Relaxed structures: Bi2Se3

In a sheet of Bi2Se3, every Se atom was replaced by S or Te. Each began in the structure of Bi2Se3, and the atoms and the in-plane lattice relaxed within its symmetry.

A sheet of Bi2S3, held on the lattice of Bi2Se3, relaxed in PBE (GPAW):
5
Lattice="-2.0885 3.6175 0 -2.0885 -3.6175 0 0 0 19.9908" pbc="T T F"
S -2.089 -1.206 6.795
Bi -2.089 1.206 8.162
S 0 0 9.995
Bi -2.089 -1.206 11.829
S -2.089 1.206 13.196
